Relaxed structures: BeCdHgSe3

Biaxial strain was applied to BeCdHgSe3 in the (0001) plane. Positive strain is tensile. Indices refer to the conventional cell of the ordered crystal (P3m1). The atoms and the rest of the lattice relaxed, so that the only stress is the imposed one.

BeCdHgSe3 (P3m1), relaxed in HSE06 (VASP):
{"group": "P3m1", "cell": {"a": 4.109, "c": 10.268}, "sites": [["Be", "1a", 0, 0, 0.9973], ["Cd", "1b", "1/3", "2/3", 0.314], ["Hg", "1c", "2/3", "1/3", 0.6753], ["Se", "1a", 0, 0, 0.7847], ["Se", "1b", "1/3", "2/3", 0.0574], ["Se", "1c", "2/3", "1/3", 0.4212]]}

BeCdHgSe3 (P3m1), -1% biaxial strain in the (0001) plane, relaxed in HSE06 (VASP):
{"group": "P3m1", "cell": {"a": 4.068, "c": 10.338}, "sites": [["Be", "1a", 0, 0, 0.9974], ["Cd", "1b", "1/3", "2/3", 0.3125], ["Hg", "1c", "2/3", "1/3", 0.6738], ["Se", "1a", 0, 0, 0.7862], ["Se", "1b", "1/3", "2/3", 0.058], ["Se", "1c", "2/3", "1/3", 0.4222]]}

BeCdHgSe3 (P3m1), -1% biaxial strain in the (0001) plane, relaxed in PBEsol (VASP):
{"group": "P3m1", "cell": {"a": 4.039, "c": 10.287}, "sites": [["Be", "1a", 0, 0, 0.9993], ["Cd", "1b", "1/3", "2/3", 0.3117], ["Hg", "1c", "2/3", "1/3", 0.6728], ["Se", "1a", 0, 0, 0.7869], ["Se", "1b", "1/3", "2/3", 0.0578], ["Se", "1c", "2/3", "1/3", 0.4216]]}

BeCdHgSe3 (P3m1), -1% biaxial strain in the (0001) plane, relaxed in r2SCAN (VASP):
{"group": "P3m1", "cell": {"a": 4.065, "c": 10.377}, "sites": [["Be", "1a", 0, 0, 0.9978], ["Cd", "1b", "1/3", "2/3", 0.3119], ["Hg", "1c", "2/3", "1/3", 0.6725], ["Se", "1a", 0, 0, 0.7871], ["Se", "1b", "1/3", "2/3", 0.0587], ["Se", "1c", "2/3", "1/3", 0.422]]}

BeCdHgSe3 (P3m1), -0.5% biaxial strain in the (0001) plane, relaxed in HSE06 (VASP):
{"group": "P3m1", "cell": {"a": 4.089, "c": 10.302}, "sites": [["Be", "1a", 0, 0, 0.9974], ["Cd", "1b", "1/3", "2/3", 0.3133], ["Hg", "1c", "2/3", "1/3", 0.6746], ["Se", "1a", 0, 0, 0.7854], ["Se", "1b", "1/3", "2/3", 0.0577], ["Se", "1c", "2/3", "1/3", 0.4217]]}

BeCdHgSe3 (P3m1), -0.5% biaxial strain in the (0001) plane, relaxed in PBEsol (VASP):
{"group": "P3m1", "cell": {"a": 4.06, "c": 10.249}, "sites": [["Be", "1a", 0, 0, 0.9993], ["Cd", "1b", "1/3", "2/3", 0.3125], ["Hg", "1c", "2/3", "1/3", 0.6736], ["Se", "1a", 0, 0, 0.7861], ["Se", "1b", "1/3", "2/3", 0.0574], ["Se", "1c", "2/3", "1/3", 0.4211]]}

BeCdHgSe3 (P3m1), -0.5% biaxial strain in the (0001) plane, relaxed in r2SCAN (VASP):
{"group": "P3m1", "cell": {"a": 4.086, "c": 10.34}, "sites": [["Be", "1a", 0, 0, 0.9978], ["Cd", "1b", "1/3", "2/3", 0.3127], ["Hg", "1c", "2/3", "1/3", 0.6733], ["Se", "1a", 0, 0, 0.7864], ["Se", "1b", "1/3", "2/3", 0.0584], ["Se", "1c", "2/3", "1/3", 0.4214]]}

BeCdHgSe3 (P3m1), +0.5% biaxial strain in the (0001) plane, relaxed in HSE06 (VASP):
{"group": "P3m1", "cell": {"a": 4.13, "c": 10.232}, "sites": [["Be", "1a", 0, 0, 0.9973], ["Cd", "1b", "1/3", "2/3", 0.3148], ["Hg", "1c", "2/3", "1/3", 0.6761], ["Se", "1a", 0, 0, 0.784], ["Se", "1b", "1/3", "2/3", 0.0571], ["Se", "1c", "2/3", "1/3", 0.4207]]}

BeCdHgSe3 (P3m1), +0.5% biaxial strain in the (0001) plane, relaxed in PBEsol (VASP):
{"group": "P3m1", "cell": {"a": 4.101, "c": 10.173}, "sites": [["Be", "1a", 0, 0, 0.9993], ["Cd", "1b", "1/3", "2/3", 0.3141], ["Hg", "1c", "2/3", "1/3", 0.6752], ["Se", "1a", 0, 0, 0.7846], ["Se", "1b", "1/3", "2/3", 0.0567], ["Se", "1c", "2/3", "1/3", 0.42]]}

BeCdHgSe3 (P3m1), +0.5% biaxial strain in the (0001) plane, relaxed in r2SCAN (VASP):
{"group": "P3m1", "cell": {"a": 4.127, "c": 10.266}, "sites": [["Be", "1a", 0, 0, 0.9977], ["Cd", "1b", "1/3", "2/3", 0.3144], ["Hg", "1c", "2/3", "1/3", 0.6749], ["Se", "1a", 0, 0, 0.7849], ["Se", "1b", "1/3", "2/3", 0.0578], ["Se", "1c", "2/3", "1/3", 0.4204]]}

BeCdHgSe3 (P3m1), +1% biaxial strain in the (0001) plane, relaxed in HSE06 (VASP):
{"group": "P3m1", "cell": {"a": 4.151, "c": 10.197}, "sites": [["Be", "1a", 0, 0, 0.9972], ["Cd", "1b", "1/3", "2/3", 0.3156], ["Hg", "1c", "2/3", "1/3", 0.6768], ["Se", "1a", 0, 0, 0.7833], ["Se", "1b", "1/3", "2/3", 0.0568], ["Se", "1c", "2/3", "1/3", 0.4203]]}

BeCdHgSe3 (P3m1), +1% biaxial strain in the (0001) plane, relaxed in PBEsol (VASP):
{"group": "P3m1", "cell": {"a": 4.121, "c": 10.135}, "sites": [["Be", "1a", 0, 0, 0.9993], ["Cd", "1b", "1/3", "2/3", 0.3149], ["Hg", "1c", "2/3", "1/3", 0.6761], ["Se", "1a", 0, 0, 0.7838], ["Se", "1b", "1/3", "2/3", 0.0564], ["Se", "1c", "2/3", "1/3", 0.4195]]}

BeCdHgSe3 (P3m1), +1% biaxial strain in the (0001) plane, relaxed in r2SCAN (VASP):
{"group": "P3m1", "cell": {"a": 4.147, "c": 10.229}, "sites": [["Be", "1a", 0, 0, 0.9977], ["Cd", "1b", "1/3", "2/3", 0.3152], ["Hg", "1c", "2/3", "1/3", 0.6757], ["Se", "1a", 0, 0, 0.7841], ["Se", "1b", "1/3", "2/3", 0.0575], ["Se", "1c", "2/3", "1/3", 0.4199]]}

BeCdHgSe3 (P3m1), +1% biaxial strain in the (0001) plane, other dimensions held, relaxed in HSE06 (VASP):
{"group": "P3m1", "cell": {"a": 4.151, "c": 10.267}, "sites": [["Be", "1a", 0, 0, 0.9968], ["Cd", "1b", "1/3", "2/3", 0.3153], ["Hg", "1c", "2/3", "1/3", 0.6764], ["Se", "1a", 0, 0, 0.7835], ["Se", "1b", "1/3", "2/3", 0.0573], ["Se", "1c", "2/3", "1/3", 0.4207]]}

BeCdHgSe3 (P3m1), +1% biaxial strain in the (0001) plane, other dimensions held, relaxed in PBEsol (VASP):
{"group": "P3m1", "cell": {"a": 4.121, "c": 10.211}, "sites": [["Be", "1a", 0, 0, 0.9988], ["Cd", "1b", "1/3", "2/3", 0.3147], ["Hg", "1c", "2/3", "1/3", 0.6755], ["Se", "1a", 0, 0, 0.7841], ["Se", "1b", "1/3", "2/3", 0.057], ["Se", "1c", "2/3", "1/3", 0.42]]}

BeCdHgSe3 (P3m1), +1% biaxial strain in the (0001) plane, other dimensions held, relaxed in r2SCAN (VASP):
{"group": "P3m1", "cell": {"a": 4.147, "c": 10.303}, "sites": [["Be", "1a", 0, 0, 0.9972], ["Cd", "1b", "1/3", "2/3", 0.3149], ["Hg", "1c", "2/3", "1/3", 0.6751], ["Se", "1a", 0, 0, 0.7845], ["Se", "1b", "1/3", "2/3", 0.058], ["Se", "1c", "2/3", "1/3", 0.4204]]}
